Crystal record: Re4S2SeTe5 (Pm)

Re4S2SeTe5 was modelled from Mo4S2SeTe5 (Pm; itself made from MoTe2 by substitution) by replacing Mo by Re.

rev-vdW-DF2: plane-wave DFT (VASP), gave the structure

Computing times, on virtual CPUs of a shared server
Method | k-points | One run
rev-vdW-DF2 (VASP) | 5×9×2 | 2.5 min on 6 CPUs
r2SCAN+rVV10 (VASP) | 5×9×2 | 12 min on 2 CPUs
HSE06 (VASP) | 3×5×1 | 15 min on 2 CPUs
One run is the wall time to compute the 12-atom cell from scratch, at fixed geometry with those k-points, plus any analysis of its bands, orbitals and charges, which differs between methods.

A machine-learned potential finds that this structure, once disturbed, distorts and gains at least 14 meV per atom. The density of states is a broadened average over interpolated bands, and can be 20% or more from the value at the Fermi level itself. The formation energy's elemental references include the S8 molecule.

The crystal is monoclinic (Pm). Its primitive cell in extended XYZ format, in Å:
12
Lattice="-6.1455 0 0.023 0 -3.241 0 -0.0596 0 13.5492" pbc="T T T"
S -4.123 -1.62 11.847
S -2.049 -1.62 5.182
Se -5.253 0 4.973
Re -3.797 -1.62 3.574
Re -4.789 0 10.231
Re -1.396 0 3.571
Re -2.438 -1.62 10.196
Te -4.061 -1.62 8.079
Te -5.298 0 1.939
Te -0.912 0 8.597
Te -2.186 -1.62 1.45
Te -0.928 0 11.794

Property | rev-vdW-DF2
Formation energy (eV/atom) | −0.079
Volume per atom (Å³) | 22.49
Density of states within 0.4 eV of E_F (states/eV per atom) | 0.31

It has no band gap in rev-vdW-DF2, and the states at the Fermi level are mainly Re d.